Relaxed structures: HfTaS2Se2

In HfTaS2Se2, one Se atom in 8 was replaced by Cl, Te or I. All runs used one cell of 24 atoms, in which the atoms and the lattice relaxed.

HfTaS2Se2 (P-3m1), relaxed in r2SCAN+D3(BJ):
{"group": "P-3m1", "cell": {"a": 3.557, "c": 12.148}, "sites": [["Hf", "1a", 0, 0, 0], ["S", "2d", "1/3", "2/3", 0.1211], ["Se", "2d", "1/3", "2/3", 0.6318], ["Ta", "1b", 0, 0, 0.5]]}

HfTaS2Se2 (P-3m1), relaxed in HSE06+D3(BJ):
{"group": "P-3m1", "cell": {"a": 3.501, "c": 11.692}, "sites": [["Hf", "1a", 0, 0, 0], ["S", "2d", "1/3", "2/3", 0.1274], ["Se", "2d", "1/3", "2/3", 0.6378], ["Ta", "1b", 0, 0, 0.5]]}

Cl substituting for Se in HfTaS2Se2 (P-3m1), 1 in 8, relaxed in r2SCAN+D3(BJ):
{"group": "P3m1", "cell": {"a": 7.14, "c": 12.179}, "sites": [["Cl", "1a", 0, 0, 0.3962], ["Hf", "1c", "2/3", "1/3", 0.0008], ["Hf", "3d", 0.1666, 0.3332, 0.9996], ["S", "1a", 0, 0, 0.8792], ["S", "1b", "1/3", "2/3", 0.12], ["S", "3d", 0.3324, 0.1662, 0.1201], ["S", "3d", 0.5005, 0.001, 0.88], ["Se", "1b", "1/3", "2/3", 0.6527], ["Se", "3d", 0.3291, 0.1646, 0.6212], ["Se", "3d", 0.5032, 0.0063, 0.362], ["Ta", "1c", "2/3", "1/3", 0.5043], ["Ta", "3d", 0.1945, 0.3889, 0.4994]]}

Cl substituting for Se in HfTaS2Se2 (P-3m1), 1 in 8, relaxed in rVV10:
{"group": "P3m1", "cell": {"a": 7.224, "c": 12.192}, "sites": [["Cl", "1a", 0, 0, 0.394], ["Hf", "1c", "2/3", "1/3", 0.0007], ["Hf", "3d", 0.1666, 0.3331, 0.9996], ["S", "1a", 0, 0, 0.8777], ["S", "1b", "1/3", "2/3", 0.1214], ["S", "3d", 0.3324, 0.1662, 0.1215], ["S", "3d", 0.5006, 0.0011, 0.8785], ["Se", "1b", "1/3", "2/3", 0.6554], ["Se", "3d", 0.3284, 0.1642, 0.624], ["Se", "3d", 0.5032, 0.0065, 0.3592], ["Ta", "1c", "2/3", "1/3", 0.5052], ["Ta", "3d", 0.1943, 0.3887, 0.4991]]}

Cl substituting for Se in HfTaS2Se2 (P-3m1), 1 in 8, relaxed in HSE06+D3(BJ):
{"group": "P3m1", "cell": {"a": 7.042, "c": 11.733}, "sites": [["Cl", "1a", 0, 0, 0.3931], ["Hf", "1c", "2/3", "1/3", 0.0012], ["Hf", "3d", 0.1666, 0.3332, 0.999], ["S", "1a", 0, 0, 0.8728], ["S", "1b", "1/3", "2/3", 0.1254], ["S", "3d", 0.3316, 0.1658, 0.1257], ["S", "3d", 0.5009, 0.0018, 0.8741], ["Se", "1b", "1/3", "2/3", 0.6573], ["Se", "3d", 0.3293, 0.1646, 0.6274], ["Se", "3d", 0.5029, 0.0059, 0.3565], ["Ta", "1c", "2/3", "1/3", 0.5032], ["Ta", "3d", 0.193, 0.386, 0.4996]]}

Te substituting for Se in HfTaS2Se2 (P-3m1), 1 in 8, relaxed in r2SCAN+D3(BJ):
{"group": "P3m1", "cell": {"a": 7.139, "c": 12.259}, "sites": [["Hf", "1c", "2/3", "1/3", 0.9967], ["Hf", "3d", 0.1667, 0.3335, 0.9977], ["S", "1a", 0, 0, 0.8784], ["S", "1b", "1/3", "2/3", 0.1179], ["S", "3d", 0.0005, 0.5003, 0.8778], ["S", "3d", 0.3343, 0.1671, 0.117], ["Se", "1b", "1/3", "2/3", 0.6372], ["Se", "3d", 0.3322, 0.1661, 0.633], ["Se", "3d", 0.5009, 0.0017, 0.3734], ["Ta", "1c", "2/3", "1/3", 0.505], ["Ta", "3d", 0.1705, 0.3411, 0.5044], ["Te", "1a", 0, 0, 0.3548]]}

Te substituting for Se in HfTaS2Se2 (P-3m1), 1 in 8, relaxed in rVV10:
{"group": "P3m1", "cell": {"a": 7.223, "c": 12.274}, "sites": [["Hf", "1c", "2/3", "1/3", 0.9967], ["Hf", "3d", 0.1668, 0.3335, 0.9979], ["S", "1a", 0, 0, 0.8771], ["S", "1b", "1/3", "2/3", 0.1196], ["S", "3d", 0.0006, 0.5003, 0.8764], ["S", "3d", 0.3345, 0.1672, 0.1185], ["Se", "1b", "1/3", "2/3", 0.6402], ["Se", "3d", 0.3319, 0.166, 0.6355], ["Se", "3d", 0.5009, 0.0018, 0.3704], ["Ta", "1c", "2/3", "1/3", 0.505], ["Ta", "3d", 0.1711, 0.3422, 0.5043], ["Te", "1a", 0, 0, 0.3524]]}

Te substituting for Se in HfTaS2Se2 (P-3m1), 1 in 8, relaxed in HSE06+D3(BJ):
{"group": "P3m1", "cell": {"a": 7.025, "c": 11.8}, "sites": [["Hf", "1c", "2/3", "1/3", 0.9969], ["Hf", "3d", 0.1668, 0.3336, 0.9982], ["S", "1a", 0, 0, 0.8728], ["S", "1b", "1/3", "2/3", 0.1247], ["S", "3d", 0.0006, 0.5003, 0.872], ["S", "3d", 0.3346, 0.1673, 0.1236], ["Se", "1b", "1/3", "2/3", 0.6427], ["Se", "3d", 0.3327, 0.1663, 0.6387], ["Se", "3d", 0.5007, 0.0015, 0.3667], ["Ta", "1c", "2/3", "1/3", 0.5041], ["Ta", "3d", 0.1703, 0.3406, 0.5041], ["Te", "1a", 0, 0, 0.3489]]}

I substituting for Se in HfTaS2Se2 (P-3m1), 1 in 8, relaxed in r2SCAN+D3(BJ):
{"group": "P3m1", "cell": {"a": 7.202, "c": 12.271}, "sites": [["Hf", "1c", "2/3", "1/3", 0.9989], ["Hf", "3d", 0.1667, 0.3334, 0.9986], ["I", "1a", 0, 0, 0.3721], ["S", "1a", 0, 0, 0.8804], ["S", "1b", "1/3", "2/3", 0.1175], ["S", "3d", 0.3333, 0.1666, 0.1168], ["S", "3d", 0.5003, 0.0006, 0.8808], ["Se", "1b", "1/3", "2/3", 0.6576], ["Se", "3d", 0.3278, 0.1639, 0.6213], ["Se", "3d", 0.5035, 0.0069, 0.3674], ["Ta", "1c", "2/3", "1/3", 0.5097], ["Ta", "3d", 0.1974, 0.3947, 0.5029]]}

I substituting for Se in HfTaS2Se2 (P-3m1), 1 in 8, relaxed in rVV10:
{"group": "P3m1", "cell": {"a": 7.286, "c": 12.282}, "sites": [["Hf", "1c", "2/3", "1/3", 0.9988], ["Hf", "3d", 0.1667, 0.3333, 0.9987], ["I", "1a", 0, 0, 0.3692], ["S", "1a", 0, 0, 0.879], ["S", "1b", "1/3", "2/3", 0.1191], ["S", "3d", 0.3335, 0.1667, 0.1183], ["S", "3d", 0.5003, 0.0006, 0.8793], ["Se", "1b", "1/3", "2/3", 0.6602], ["Se", "3d", 0.3271, 0.1635, 0.6241], ["Se", "3d", 0.5036, 0.0072, 0.3646], ["Ta", "1c", "2/3", "1/3", 0.5106], ["Ta", "3d", 0.1972, 0.3944, 0.5026]]}

I substituting for Se in HfTaS2Se2 (P-3m1), 1 in 8, relaxed in HSE06+D3(BJ):
{"group": "P3m1", "cell": {"a": 7.102, "c": 11.799}, "sites": [["Hf", "1c", "2/3", "1/3", 0.9994], ["Hf", "3d", 0.1667, 0.3334, 0.9985], ["I", "1a", 0, 0, 0.3692], ["S", "1a", 0, 0, 0.8743], ["S", "1b", "1/3", "2/3", 0.1236], ["S", "3d", 0.3331, 0.1665, 0.1229], ["S", "3d", 0.5006, 0.0012, 0.875], ["Se", "1b", "1/3", "2/3", 0.6623], ["Se", "3d", 0.328, 0.164, 0.6272], ["Se", "3d", 0.5032, 0.0065, 0.3611], ["Ta", "1c", "2/3", "1/3", 0.5079], ["Ta", "3d", 0.196, 0.3919, 0.503]]}
